Relaxed structures: Ca3Zn4

In Ca3Zn4, a fraction x of the Zn atoms was replaced by Cd. Every composition used one cell of 7 atoms with 4 of these sites, and the atoms and the lattice relaxed.

Ca3Zn4 (Immm), relaxed in PBEsol (our DFT code):
{"group": "Immm", "cell": {"a": 3.909, "b": 4.392, "c": 19.095}, "sites": [["Ca", "2a", 0, 0, 0], ["Ca", "4j", 0, 0.5, 0.1879], ["Zn", "4i", 0, 0, 0.4346], ["Zn", "4j", 0, 0.5, 0.3653]]}

Ca3Zn4 (Immm), relaxed in BEEF-vdW (VASP):
{"group": "Immm", "cell": {"a": 4.007, "b": 4.533, "c": 19.629}, "sites": [["Ca", "2a", 0, 0, 0], ["Ca", "4j", 0, 0.5, 0.1884], ["Zn", "4i", 0, 0, 0.4343], ["Zn", "4j", 0, 0.5, 0.3627]]}

Ca3Zn4 (Immm), relaxed in HSE06 (our DFT code):
{"group": "Immm", "cell": {"a": 4.016, "b": 4.48, "c": 19.697}, "sites": [["Ca", "2a", 0, 0, 0], ["Ca", "4j", 0, 0.5, 0.1883], ["Zn", "4i", 0, 0, 0.4346], ["Zn", "4j", 0, 0.5, 0.3647]]}

Ca3Zn4 (Immm), relaxed in optB88-vdW (SIESTA):
{"group": "Immm", "cell": {"a": 3.965, "b": 4.399, "c": 19.031}, "sites": [["Ca", "2a", 0, 0, 0], ["Ca", "4j", 0, 0.5, 0.1889], ["Zn", "4i", 0, 0, 0.434], ["Zn", "4j", 0, 0.5, 0.3627]]}

Ca3Zn3Cd (Imm2), relaxed in PBEsol (our DFT code):
{"group": "Imm2", "cell": {"a": 3.879, "b": 4.469, "c": 19.733}, "sites": [["Ca", "2a", 0, 0, 0.994], ["Ca", "2b", 0, 0.5, 0.1933], ["Ca", "2b", 0, 0.5, 0.812], ["Cd", "2a", 0, 0, 0.5647], ["Zn", "2a", 0, 0, 0.4296], ["Zn", "2b", 0, 0.5, 0.3644], ["Zn", "2b", 0, 0.5, 0.6419]]}

Ca3Zn3Cd (Imm2), relaxed in BEEF-vdW (VASP):
{"group": "Imm2", "cell": {"a": 3.981, "b": 4.61, "c": 20.342}, "sites": [["Ca", "2a", 0, 0, 0.9925], ["Ca", "2b", 0, 0.5, 0.1944], ["Ca", "2b", 0, 0.5, 0.8118], ["Cd", "2a", 0, 0, 0.5651], ["Zn", "2a", 0, 0, 0.4294], ["Zn", "2b", 0, 0.5, 0.3615], ["Zn", "2b", 0, 0.5, 0.6455]]}

Ca3Zn3Cd (Imm2), relaxed in optB88-vdW (SIESTA):
{"group": "Imm2", "cell": {"a": 3.903, "b": 4.496, "c": 19.695}, "sites": [["Ca", "2a", 0, 0, 0.9945], ["Ca", "2b", 0, 0.5, 0.194], ["Ca", "2b", 0, 0.5, 0.8106], ["Cd", "2a", 0, 0, 0.5648], ["Zn", "2a", 0, 0, 0.4284], ["Zn", "2b", 0, 0.5, 0.3626], ["Zn", "2b", 0, 0.5, 0.6451]]}

Ca3Zn2Cd2 (Immm), relaxed in PBEsol (our DFT code):
{"group": "Immm", "cell": {"a": 3.803, "b": 4.737, "c": 19.52}, "sites": [["Ca", "2a", 0, 0, 0], ["Ca", "4j", 0, 0.5, 0.1886], ["Cd", "4j", 0, 0.5, 0.3633], ["Zn", "4i", 0, 0, 0.4368]]}

Ca3Zn2Cd2 (Immm), relaxed in BEEF-vdW (VASP):
{"group": "Immm", "cell": {"a": 3.903, "b": 4.91, "c": 20.07}, "sites": [["Ca", "2a", 0, 0, 0], ["Ca", "4j", 0, 0.5, 0.1889], ["Cd", "4j", 0, 0.5, 0.3607], ["Zn", "4i", 0, 0, 0.4367]]}

Ca3Zn2Cd2 (Immm), relaxed in HSE06 (our DFT code):
{"group": "Immm", "cell": {"a": 3.925, "b": 4.846, "c": 19.925}, "sites": [["Ca", "2a", 0, 0, 0], ["Ca", "4j", 0, 0.5, 0.1887], ["Cd", "4j", 0, 0.5, 0.3633], ["Zn", "4i", 0, 0, 0.4367]]}

Ca3Zn2Cd2 (Immm), relaxed in optB88-vdW (SIESTA):
{"group": "Immm", "cell": {"a": 3.774, "b": 4.762, "c": 19.739}, "sites": [["Ca", "2a", 0, 0, 0], ["Ca", "4j", 0, 0.5, 0.1896], ["Cd", "4j", 0, 0.5, 0.3614], ["Zn", "4i", 0, 0, 0.437]]}

Ca3ZnCd3 (Imm2), relaxed in PBEsol (our DFT code):
{"group": "Imm2", "cell": {"a": 3.741, "b": 4.839, "c": 20.087}, "sites": [["Ca", "2a", 0, 0, 0.0036], ["Ca", "2b", 0, 0.5, 0.189], ["Ca", "2b", 0, 0.5, 0.806], ["Cd", "2a", 0, 0, 0.4373], ["Cd", "2b", 0, 0.5, 0.3587], ["Cd", "2b", 0, 0.5, 0.6374], ["Zn", "2a", 0, 0, 0.568]]}

Ca3ZnCd3 (Imm2), relaxed in BEEF-vdW (VASP):
{"group": "Imm2", "cell": {"a": 3.855, "b": 5.003, "c": 20.695}, "sites": [["Ca", "2a", 0, 0, 0.0043], ["Ca", "2b", 0, 0.5, 0.1892], ["Ca", "2b", 0, 0.5, 0.8053], ["Cd", "2a", 0, 0, 0.4371], ["Cd", "2b", 0, 0.5, 0.3561], ["Cd", "2b", 0, 0.5, 0.64], ["Zn", "2a", 0, 0, 0.5682]]}

Ca3ZnCd3 (Imm2), relaxed in optB88-vdW (SIESTA):
{"group": "Imm2", "cell": {"a": 3.746, "b": 4.859, "c": 20.238}, "sites": [["Ca", "2a", 0, 0, 0.0037], ["Ca", "2b", 0, 0.5, 0.1899], ["Ca", "2b", 0, 0.5, 0.8056], ["Cd", "2a", 0, 0, 0.437], ["Cd", "2b", 0, 0.5, 0.3563], ["Cd", "2b", 0, 0.5, 0.6396], ["Zn", "2a", 0, 0, 0.5679]]}

Ca3Cd4 (Immm), relaxed in PBEsol (our DFT code):
{"group": "Immm", "cell": {"a": 3.712, "b": 4.927, "c": 20.594}, "sites": [["Ca", "2a", 0, 0, 0], ["Ca", "4j", 0, 0.5, 0.1942], ["Cd", "4i", 0, 0, 0.4327], ["Cd", "4j", 0, 0.5, 0.3584]]}

Ca3Cd4 (Immm), relaxed in BEEF-vdW (VASP):
{"group": "Immm", "cell": {"a": 3.839, "b": 5.077, "c": 21.27}, "sites": [["Ca", "2a", 0, 0, 0], ["Ca", "4j", 0, 0.5, 0.1947], ["Cd", "4i", 0, 0, 0.4324], ["Cd", "4j", 0, 0.5, 0.3558]]}

Ca3Cd4 (Immm), relaxed in HSE06 (our DFT code):
{"group": "Immm", "cell": {"a": 3.867, "b": 4.996, "c": 21.043}, "sites": [["Ca", "2a", 0, 0, 0], ["Ca", "4j", 0, 0.5, 0.1939], ["Cd", "4i", 0, 0, 0.4329], ["Cd", "4j", 0, 0.5, 0.3589]]}

Ca3Cd4 (Immm), relaxed in optB88-vdW (SIESTA):
{"group": "Immm", "cell": {"a": 3.71, "b": 4.953, "c": 20.739}, "sites": [["Ca", "2a", 0, 0, 0], ["Ca", "4j", 0, 0.5, 0.1947], ["Cd", "4i", 0, 0, 0.4323], ["Cd", "4j", 0, 0.5, 0.3561]]}
